Relaxed structures: MgAl2C2

In MgAl2C2, a fraction x of the Mg atoms was replaced by Ca. Every composition used one cell of 15 atoms with 3 of these sites, and the atoms and the lattice relaxed.

MgAl2C2 (P-3m1), relaxed in r2SCAN (VASP):
{"group": "P-3m1", "cell": {"a": 3.37, "c": 5.772}, "sites": [["Al", "2d", "1/3", "2/3", 0.3505], ["C", "2d", "1/3", "2/3", 0.7299], ["Mg", "1a", 0, 0, 0]]}

MgAl2C2 (P-3m1), relaxed in OFR2 (VASP):
{"group": "P-3m1", "cell": {"a": 3.375, "c": 5.769}, "sites": [["Al", "2d", "1/3", "2/3", 0.3495], ["C", "2d", "1/3", "2/3", 0.7318], ["Mg", "1a", 0, 0, 0]]}

MgAl2C2 (P-3m1), relaxed in r2SCAN+D4 (VASP):
{"group": "P-3m1", "cell": {"a": 3.362, "c": 5.747}, "sites": [["Al", "2d", "1/3", "2/3", 0.3504], ["C", "2d", "1/3", "2/3", 0.7306], ["Mg", "1a", 0, 0, 0]]}

CaMg2Al6C6 (P-31m), relaxed in PBEsol (VASP):
{"group": "P-31m", "cell": {"a": 5.897, "c": 5.955}, "sites": [["Al", "6k", 0, 0.3354, 0.3554], ["C", "6k", 0, 0.3348, 0.7226], ["Ca", "1a", 0, 0, 0], ["Mg", "2c", "1/3", "2/3", 0]]}

CaMg2Al6C6 (P-31m), relaxed in OFR2 (VASP):
{"group": "P-31m", "cell": {"a": 5.899, "c": 5.96}, "sites": [["Al", "6k", 0, 0.3357, 0.3554], ["C", "6k", 0, 0.3348, 0.7231], ["Ca", "1a", 0, 0, 0], ["Mg", "2c", "1/3", "2/3", 0]]}

CaMg2Al6C6 (P-31m), relaxed in r2SCAN+D4 (VASP):
{"group": "P-31m", "cell": {"a": 5.88, "c": 5.947}, "sites": [["Al", "6k", 0, 0.3355, 0.3564], ["C", "6k", 0, 0.3351, 0.7217], ["Ca", "1a", 0, 0, 0], ["Mg", "2c", "1/3", "2/3", 0]]}

Ca2MgAl6C6 (P-31m), relaxed in PBEsol (VASP):
{"group": "P-31m", "cell": {"a": 5.942, "c": 6.102}, "sites": [["Al", "6k", 0, 0.331, 0.3598], ["C", "6k", 0, 0.3325, 0.7167], ["Ca", "2c", "1/3", "2/3", 0], ["Mg", "1a", 0, 0, 0]]}

CaAl2C2 (P-3m1), relaxed in PBEsol (VASP):
{"group": "P-3m1", "cell": {"a": 3.456, "c": 6.212}, "sites": [["Al", "2d", "1/3", "2/3", 0.6365], ["C", "2d", "1/3", "2/3", 0.2872], ["Ca", "1a", 0, 0, 0]]}

CaAl2C2 (P-3m1), relaxed in OFR2 (VASP):
{"group": "P-3m1", "cell": {"a": 3.462, "c": 6.225}, "sites": [["Al", "2d", "1/3", "2/3", 0.6361], ["C", "2d", "1/3", "2/3", 0.2869], ["Ca", "1a", 0, 0, 0]]}

CaAl2C2 (P-3m1), relaxed in r2SCAN+D4 (VASP):
{"group": "P-3m1", "cell": {"a": 3.452, "c": 6.231}, "sites": [["Al", "2d", "1/3", "2/3", 0.6346], ["C", "2d", "1/3", "2/3", 0.2892], ["Ca", "1a", 0, 0, 0]]}
